Relaxed structures: HgCd2

Films of HgCd2 with (001) faces were cut to different thicknesses. Each has the bulk's composition, and bare surfaces. The in-plane lattice was held at the bulk's, and all atoms relaxed.

HgCd2 (I4/mmm), relaxed in r2SCAN (VASP):
{"group": "I4/mmm", "cell": {"a": 3.978, "c": 8.669}, "sites": [["Cd", "4e", 0, 0, 0.3338], ["Hg", "2a", 0, 0, 0]]}

HgCd2 (I4/mmm), relaxed in PBEsol (Quantum ESPRESSO):
{"group": "I4/mmm", "cell": {"a": 3.895, "c": 8.64}, "sites": [["Cd", "4e", 0, 0, 0.3338], ["Hg", "2a", 0, 0, 0]]}

The (001) surface of HgCd2 (I4/mmm), 4.3 Å film, relaxed in r2SCAN (VASP):
3
Lattice="3.9736 0 0 0 3.9736 0 0 0 15.8758" pbc="T T F"
Cd 0 0 6.353
Hg 1.987 1.987 7.938
Cd 0 0 9.522

The (001) surface of HgCd2 (I4/mmm), 4.3 Å film, relaxed in PBEsol (Quantum ESPRESSO):
3
Lattice="3.8956 0 0 0 3.8956 0 0 0 15.8758" pbc="T T F"
Cd 0 0 6.418
Hg 1.948 1.948 7.938
Cd 0 0 9.458

The (001) surface of HgCd2 (I4/mmm), 8.7 Å film, relaxed in r2SCAN (VASP):
6
Lattice="3.9736 0 0 0 3.9736 0 0 0 20.2017" pbc="T T F"
Cd 0 0 6.752
Hg 1.987 1.987 7.373
Cd 0 0 9.744
Cd 1.987 1.987 10.458
Hg 0 0 12.828
Cd 1.987 1.987 13.45

The (001) surface of HgCd2 (I4/mmm), 8.7 Å film, relaxed in PBEsol (Quantum ESPRESSO):
6
Lattice="3.8956 0 0 0 3.8956 0 0 0 20.2017" pbc="T T F"
Cd 0 0 6.67
Hg 1.948 1.948 7.567
Cd 0 0 9.606
Cd 1.948 1.948 10.595
Hg 0 0 12.634
Cd 1.948 1.948 13.532

The (001) surface of HgCd2 (I4/mmm), 13.0 Å film, relaxed in r2SCAN (VASP):
9
Lattice="3.9736 0 0 0 3.9736 0 0 0 24.5277" pbc="T T F"
Cd 0 0 6.444
Hg 1.987 1.987 7.513
Cd 0 0 9.354
Cd 1.987 1.987 10.7
Hg 0 0 12.264
Cd 1.987 1.987 13.828
Cd 0 0 15.173
Hg 1.987 1.987 17.015
Cd 0 0 18.083

The (001) surface of HgCd2 (I4/mmm), 13.0 Å film, relaxed in PBEsol (Quantum ESPRESSO):
9
Lattice="3.8956 0 0 0 3.8956 0 0 0 24.5277" pbc="T T F"
Cd 0 0 6.521
Hg 1.948 1.948 7.616
Cd 0 0 9.388
Cd 1.948 1.948 10.733
Hg 0 0 12.264
Cd 1.948 1.948 13.795
Cd 0 0 15.14
Hg 1.948 1.948 16.912
Cd 0 0 18.007

The (001) surface of HgCd2 (I4/mmm), 17.3 Å film, relaxed in r2SCAN (VASP):
12
Lattice="3.9736 0 0 0 3.9736 0 0 0 28.8537" pbc="T T F"
Cd 0 0 6.518
Hg 1.987 1.987 7.496
Cd 0 0 9.421
Cd 1.987 1.987 10.614
Hg 0 0 12.322
Cd 1.987 1.987 13.609
Cd 0 0 15.245
Hg 1.987 1.987 16.531
Cd 0 0 18.24
Cd 1.987 1.987 19.433
Hg 0 0 21.357
Cd 1.987 1.987 22.336

The (001) surface of HgCd2 (I4/mmm), 17.3 Å film, relaxed in PBEsol (Quantum ESPRESSO):
12
Lattice="3.8956 0 0 0 3.8956 0 0 0 28.8537" pbc="T T F"
Cd 0 0 6.584
Hg 1.948 1.948 7.622
Cd 0 0 9.441
Cd 1.948 1.948 10.693
Hg 0 0 12.312
Cd 1.948 1.948 13.649
Cd 0 0 15.205
Hg 1.948 1.948 16.542
Cd 0 0 18.161
Cd 1.948 1.948 19.413
Hg 0 0 21.232
Cd 1.948 1.948 22.27
